Relaxed structures: PtNiAl2

The Ni and Pt atoms of PtNiAl2 were arranged in different patterns on the sites that they share. All patterns used one cell of 16 atoms with 8 of these sites, and the atoms and the lattice relaxed.

PtNiAl2 (Fm-3m), relaxed in PBEsol (VASP):
{"group": "Fm-3m", "cell": {"a": 5.941}, "sites": [["Al", "8c", 0.25, 0.25, 0.25], ["Ni", "4a", 0, 0, 0], ["Pt", "4b", 0, 0, 0.5]]}

PtNiAl2 (P4/mmm), P4/mmm order with 67% unlike pairs, relaxed in r2SCAN (VASP):
{"group": "P4/mmm", "cell": {"a": 4.126, "c": 3.1}, "sites": [["Al", "2e", 0, 0.5, 0.5], ["Ni", "1a", 0, 0, 0], ["Pt", "1c", 0.5, 0.5, 0]]}

PtNiAl2 (P4/mmm), P4/mmm order with 67% unlike pairs, relaxed in PBEsol (VASP):
{"group": "P4/mmm", "cell": {"a": 4.129, "c": 3.088}, "sites": [["Al", "2e", 0, 0.5, 0.5], ["Ni", "1a", 0, 0, 0], ["Pt", "1c", 0.5, 0.5, 0]]}

PtNiAl2 (Pm-3m), relaxed in PBEsol (VASP):
{"group": "Pm-3m", "cell": {"a": 5.933}, "sites": [["Al", "8g", 0.2404, 0.2404, 0.2404], ["Ni", "1a", 0, 0, 0], ["Ni", "3d", 0, 0, 0.5], ["Pt", "1b", 0.5, 0.5, 0.5], ["Pt", "3c", 0, 0.5, 0.5]]}

PtNiAl2 (P4/mmm), P4/mmm order with 33% unlike pairs, relaxed in r2SCAN (VASP):
{"group": "P4/mmm", "cell": {"a": 2.975, "c": 5.903}, "sites": [["Al", "2h", 0.5, 0.5, 0.2307], ["Ni", "1a", 0, 0, 0], ["Pt", "1b", 0, 0, 0.5]]}

PtNiAl2 (P4/mmm), P4/mmm order with 33% unlike pairs, relaxed in PBEsol (VASP):
{"group": "P4/mmm", "cell": {"a": 2.973, "c": 5.899}, "sites": [["Al", "2h", 0.5, 0.5, 0.231], ["Ni", "1a", 0, 0, 0], ["Pt", "1b", 0, 0, 0.5]]}
